Crystal record: Au7Si2 (P-3m1)

This crystal was derived from Cu7Si2 (P-3m1) by replacing Cu by Au.

Method
We optimised the atoms and lattice with plane-wave PBEsol in VASP, keeping the symmetry. We then ran the hybrid HSE06 (VASP) and the hybrid HSEsol (VASP) on the result. For comparison we relaxed it with the machine-learned potential PET-OMat-S.

Computing times, on virtual CPUs of a shared Intel Xeon server
Method | k-points | One run
PBEsol (VASP) | 9×9×4 | 2.4 min on 1 CPU
HSE06 (VASP) | 8×8×4 | 20 min on 16 CPUs
HSEsol (VASP) | 8×8×4 | 20 min on 16 CPUs
PET-OMat-S | n/a | under 1 s on 1 CPU
One run is the wall time to compute the 9-atom cell from scratch, at fixed geometry with those k-points, plus any analysis of its bands, orbitals and charges, which differs between methods. HSE06 (VASP) takes its exact exchange from every second k-point along each axis. HSEsol (VASP) takes its exact exchange from every second k-point along each axis.

A machine-learned potential finds that this structure, once disturbed, distorts and gains at least 89 meV per atom. HSE06 tends to make a metal's bands too wide and its moments too large, so a GGA is often nearer to measurement. HSEsol tends to make a metal's bands too wide and its moments too large, so a GGA is often nearer to measurement. HSEsol is HSE06's screened hybrid on PBEsol in place of PBE. The density of states is a broadened average over interpolated bands, and can be 20% or more from the value at the Fermi level itself.

Structure
The crystal is trigonal (P-3m1). Its primitive cell in POSCAR format:
Au7Si2
1.0
4.539 0 0
-2.2695 3.9309 0
0 0 8.4444
Si Au
2 7
Direct
0.3333 0.6667 0.8271
0.6667 0.3333 0.1729
0 0 0
0 0 0.3299
0 0 0.6701
0.3333 0.6667 0.1623
0.6667 0.3333 0.8377
0.3333 0.6667 0.5295
0.6667 0.3333 0.4705

Properties
Property | Method and value
Formation energy (eV/atom) | PBEsol gives 0.081, PET-OMat-S gives 0.099
Volume per atom (Å³) | PBEsol gives 16.74, PET-OMat-S gives 17.64
Density of states at E_F (states/eV per atom) | PBEsol gives 0.32, HSE06 gives 0.22, HSEsol gives 0.23

It has no band gap in PBEsol. It has none in HSE06 or HSEsol either. r2SCAN in the program GPAW has no result, as its relaxation didn't settle in 14 steps.

Stability
At 0 K, PET-OMat-S finds it unstable against strain. In PBEsol it is unstable against its elements.